Relaxed structures: CdHgZn2Se4

Biaxial strain was applied to CdHgZn2Se4 in the (0001) plane. Positive strain is tensile. Indices refer to the conventional cell of the ordered crystal (P3m1). The atoms and the rest of the lattice relaxed, so that the only stress is the imposed one.

CdHgZn2Se4 (P3m1), +1% biaxial strain in the (0001) plane, relaxed in PBEsol (VASP):
{"group": "P3m1", "cell": {"a": 4.176, "c": 13.632}, "sites": [["Cd", "1a", 0, 0, 0.2575], ["Hg", "1c", "2/3", "1/3", 0.9879], ["Se", "1a", 0, 0, 0.065], ["Se", "1a", 0, 0, 0.562], ["Se", "1c", "2/3", "1/3", 0.3301], ["Se", "1c", "2/3", "1/3", 0.7945], ["Zn", "1a", 0, 0, 0.742], ["Zn", "1c", "2/3", "1/3", 0.5093]]}

CdHgZn2Se4 (P3m1), +2% biaxial strain in the (0001) plane, relaxed in PBEsol (VASP):
{"group": "P3m1", "cell": {"a": 4.218, "c": 13.531}, "sites": [["Cd", "1a", 0, 0, 0.2585], ["Hg", "1c", "2/3", "1/3", 0.9893], ["Se", "1a", 0, 0, 0.0641], ["Se", "1a", 0, 0, 0.5611], ["Se", "1c", "2/3", "1/3", 0.329], ["Se", "1c", "2/3", "1/3", 0.7939], ["Zn", "1a", 0, 0, 0.7425], ["Zn", "1c", "2/3", "1/3", 0.5098]]}

CdHgZn2Se4 (P3m1), +3% biaxial strain in the (0001) plane, relaxed in PBEsol (VASP):
{"group": "P3m1", "cell": {"a": 4.259, "c": 13.432}, "sites": [["Cd", "1a", 0, 0, 0.2594], ["Hg", "1c", "2/3", "1/3", 0.9908], ["Se", "1a", 0, 0, 0.0633], ["Se", "1a", 0, 0, 0.5604], ["Se", "1c", "2/3", "1/3", 0.3278], ["Se", "1c", "2/3", "1/3", 0.7934], ["Zn", "1a", 0, 0, 0.7432], ["Zn", "1c", "2/3", "1/3", 0.5101]]}

CdHgZn2Se4 (P3m1), +3% biaxial strain in the (0001) plane, other dimensions held, relaxed in PBEsol (VASP):
{"group": "P3m1", "cell": {"a": 4.259, "c": 13.733}, "sites": [["Cd", "1a", 0, 0, 0.2583], ["Hg", "1c", "2/3", "1/3", 0.9897], ["Se", "1a", 0, 0, 0.0643], ["Se", "1a", 0, 0, 0.5615], ["Se", "1c", "2/3", "1/3", 0.3289], ["Se", "1c", "2/3", "1/3", 0.7948], ["Zn", "1a", 0, 0, 0.742], ["Zn", "1c", "2/3", "1/3", 0.5088]]}
